Relaxed structures: Sc2AlGaW2O12

In Sc2AlGaW2O12, every Sc atom was replaced by Y or Lu. Each began in the structure of Sc2AlGaW2O12, and the atoms and the lattice relaxed within its symmetry.

Sc2AlGaW2O12 (P-3), relaxed in r2SCAN:
{"group": "P-3", "cell": {"a": 5.073, "c": 8.554}, "sites": [["Al", "1b", 0, 0, 0.5], ["Ga", "1a", 0, 0, 0], ["O", "6g", 0.0212, 0.6751, 0.8716], ["O", "6g", 0.0338, 0.339, 0.6244], ["Sc", "2d", "1/3", "2/3", 0.2667], ["W", "2d", "1/3", "2/3", 0.7531]]}

Y2AlGaW2O12 (P-3), relaxed in PBEsol:
{"group": "P-3", "cell": {"a": 5.21, "c": 8.544}, "sites": [["Al", "1b", 0, 0, 0.5], ["Ga", "1a", 0, 0, 0], ["O", "6g", 0.0323, 0.69, 0.8741], ["O", "6g", 0.0954, 0.3538, 0.6121], ["W", "2d", "1/3", "2/3", 0.7817], ["Y", "2d", "1/3", "2/3", 0.3895]]}

Lu2AlGaW2O12 (P-3), relaxed in PBEsol:
{"group": "P-3", "cell": {"a": 5.189, "c": 8.618}, "sites": [["Al", "1b", 0, 0, 0.5], ["Ga", "1a", 0, 0, 0], ["Lu", "2d", "1/3", "2/3", 0.402], ["O", "6g", 0.0354, 0.6944, 0.8743], ["O", "6g", 0.0884, 0.3538, 0.6117], ["W", "2d", "1/3", "2/3", 0.7828]]}

Y2AlGaW2O12 (P-3), held on the lattice of Sc2AlGaW2O12, relaxed in r2SCAN:
{"group": "P-3", "cell": {"a": 5.073, "c": 8.554}, "sites": [["Al", "1b", 0, 0, 0.5], ["Ga", "1a", 0, 0, 0], ["O", "6g", 0.0158, 0.6772, 0.8734], ["O", "6g", 0.1013, 0.3503, 0.6144], ["W", "2d", "1/3", "2/3", 0.7834], ["Y", "2d", "1/3", "2/3", 0.3827]]}

Y2AlGaW2O12 (P-3), held on the lattice of Sc2AlGaW2O12, relaxed in PBEsol:
{"group": "P-3", "cell": {"a": 5.066, "c": 8.552}, "sites": [["Al", "1b", 0, 0, 0.5], ["Ga", "1a", 0, 0, 0], ["O", "6g", 0.0142, 0.676, 0.873], ["O", "6g", 0.1012, 0.3512, 0.6139], ["W", "2d", "1/3", "2/3", 0.783], ["Y", "2d", "1/3", "2/3", 0.3842]]}
